Relaxed structures: CaZrF6

Films of CaZrF6 with (001) faces were cut to different thicknesses. Each has the bulk's composition, and bare surfaces. The in-plane lattice was held at the bulk's, and all atoms relaxed.

CaZrF6 (Fm-3m), relaxed in r2SCAN+D3(BJ)+SOC (our DFT code):
{"group": "Fm-3m", "cell": {"a": 8.516}, "sites": [["Ca", "4a", 0, 0, 0], ["F", "24e", 0, 0, 0.2636], ["Zr", "4b", 0, 0, 0.5]]}

CaZrF6 (Fm-3m), relaxed in LDA (SIESTA):
{"group": "Fm-3m", "cell": {"a": 8.397}, "sites": [["Ca", "4a", 0, 0, 0], ["F", "24e", 0, 0, 0.2622], ["Zr", "4b", 0, 0, 0.5]]}

The (001) surface of CaZrF6 (Fm-3m), 4.3 Å film, relaxed in HSE06 (our DFT code):
8
Lattice="6.0436 0 0 0 6.0436 0 0 0 17.0195" pbc="T T F"
F 0 0 6.568
Zr 0 0 8.51
F 1.46 1.46 8.51
F 4.583 1.46 8.51
Ca 3.022 3.022 8.51
F 1.46 4.583 8.51
F 4.583 4.583 8.51
F 0 0 10.451

The (001) surface of CaZrF6 (Fm-3m), 4.3 Å film, relaxed in PBEsol (our DFT code):
8
Lattice="6.018 0 0 0 6.018 0 0 0 17.0195" pbc="T T F"
F 0 0 6.566
Zr 0 0 8.51
F 1.46 1.46 8.51
F 4.558 1.46 8.51
Ca 3.009 3.009 8.51
F 1.46 4.558 8.51
F 4.558 4.558 8.51
F 0 0 10.454

The (001) surface of CaZrF6 (Fm-3m), 4.3 Å film, relaxed in r2SCAN (our DFT code):
8
Lattice="6.0338 0 0 0 6.0338 0 0 0 17.0195" pbc="T T F"
F 0 0 6.561
Zr 0 0 8.51
F 1.462 1.462 8.51
F 4.572 1.462 8.51
Ca 3.017 3.017 8.51
F 1.462 4.572 8.51
F 4.572 4.572 8.51
F 0 0 10.458

The (001) surface of CaZrF6 (Fm-3m), 4.3 Å film, relaxed in LDA (SIESTA):
8
Lattice="5.9369 0 0 0 5.9369 0 0 0 17.0195" pbc="T T F"
F 0 0 6.576
Zr 0 0 8.51
F 1.448 1.448 8.51
F 4.489 1.448 8.51
Ca 2.968 2.968 8.51
F 1.448 4.489 8.51
F 4.489 4.489 8.51
F 0 0 10.443

The (001) surface of CaZrF6 (Fm-3m), 8.5 Å film, relaxed in HSE06 (our DFT code):
16
Lattice="6.0436 0 0 0 6.0436 0 0 0 21.2749" pbc="T T F"
F 0 0 6.39
Zr 0 0 8.294
F 1.437 1.437 8.415
F 4.606 1.437 8.415
F 1.437 4.606 8.415
F 4.606 4.606 8.415
Ca 3.022 3.022 8.728
F 0 0 10.373
F 3.022 3.022 10.902
Ca 0 0 12.547
F 1.584 1.584 12.86
F 4.459 1.584 12.86
F 1.584 4.459 12.86
F 4.459 4.459 12.86
Zr 3.022 3.022 12.981
F 3.022 3.022 14.885

The (001) surface of CaZrF6 (Fm-3m), 8.5 Å film, relaxed in PBEsol (our DFT code):
16
Lattice="6.018 0 0 0 6.018 0 0 0 21.2749" pbc="T T F"
F 0 0 6.393
Zr 0 0 8.299
F 1.437 1.437 8.422
F 4.581 1.437 8.422
F 1.437 4.581 8.422
F 4.581 4.581 8.422
Ca 3.009 3.009 8.742
F 0 0 10.379
F 3.009 3.009 10.896
Ca 0 0 12.533
F 1.572 1.572 12.853
F 4.446 1.572 12.853
F 1.572 4.446 12.853
F 4.446 4.446 12.853
Zr 3.009 3.009 12.976
F 3.009 3.009 14.882

The (001) surface of CaZrF6 (Fm-3m), 8.5 Å film, relaxed in r2SCAN (our DFT code):
16
Lattice="6.0338 0 0 0 6.0338 0 0 0 21.2749" pbc="T T F"
F 0 0 6.388
Zr 0 0 8.299
F 1.44 1.44 8.421
F 4.594 1.44 8.421
F 1.44 4.594 8.421
F 4.594 4.594 8.421
Ca 3.017 3.017 8.725
F 0 0 10.382
F 3.017 3.017 10.893
Ca 0 0 12.55
F 1.577 1.577 12.854
F 4.457 1.577 12.854
F 1.577 4.457 12.854
F 4.457 4.457 12.854
Zr 3.017 3.017 12.976
F 3.017 3.017 14.886

The (001) surface of CaZrF6 (Fm-3m), 8.5 Å film, relaxed in LDA (SIESTA):
16
Lattice="5.9369 0 0 0 5.9369 0 0 0 21.2749" pbc="T T F"
F 0 0 6.406
Zr 0 0 8.304
F 1.427 1.427 8.444
F 4.51 1.427 8.444
F 1.427 4.51 8.444
F 4.51 4.51 8.444
Ca 2.968 2.968 8.786
F 0 0 10.366
F 2.968 2.968 10.909
Ca 0 0 12.489
F 1.541 1.541 12.831
F 4.396 1.541 12.831
F 1.541 4.396 12.831
F 4.396 4.396 12.831
Zr 2.968 2.968 12.971
F 2.968 2.968 14.869

The (001) surface of CaZrF6 (Fm-3m), 12.8 Å film, relaxed in r2SCAN+D3(BJ)+SOC (our DFT code):
24
Lattice="6.0216 0 0 0 6.0216 0 0 0 25.5303" pbc="T T F"
F 0 0 6.515
Zr 0 0 8.437
F 1.44 1.44 8.481
F 4.581 1.44 8.481
F 1.44 4.581 8.481
F 4.581 4.581 8.481
Ca 3.011 3.011 8.584
F 0 0 10.497
F 3.011 3.011 10.754
Ca 0 0 12.765
F 1.591 1.591 12.765
F 4.431 1.591 12.765
Zr 3.011 3.011 12.765
F 1.591 4.431 12.765
F 4.431 4.431 12.765
F 3.011 3.011 14.776
F 0 0 15.033
Ca 3.011 3.011 16.946
F 1.44 1.44 17.049
F 4.581 1.44 17.049
F 1.44 4.581 17.049
F 4.581 4.581 17.049
Zr 0 0 17.094
F 0 0 19.015

The (001) surface of CaZrF6 (Fm-3m), 12.8 Å film, relaxed in LDA (SIESTA):
24
Lattice="5.9369 0 0 0 5.9369 0 0 0 25.5303" pbc="T T F"
F 0 0 6.594
Zr 0 0 8.504
F 1.428 1.428 8.548
F 4.509 1.428 8.548
F 1.428 4.509 8.548
F 4.509 4.509 8.548
Ca 2.968 2.968 8.641
F 0 0 10.546
F 2.968 2.968 10.771
Ca 0 0 12.765
F 1.56 1.56 12.765
F 4.377 1.56 12.765
Zr 2.968 2.968 12.765
F 1.56 4.377 12.765
F 4.377 4.377 12.765
F 2.968 2.968 14.76
F 0 0 14.984
Ca 2.968 2.968 16.889
Zr 0 0 17.026
F 1.428 1.428 16.983
F 4.509 1.428 16.983
F 1.428 4.509 16.983
F 4.509 4.509 16.983
F 0 0 18.936
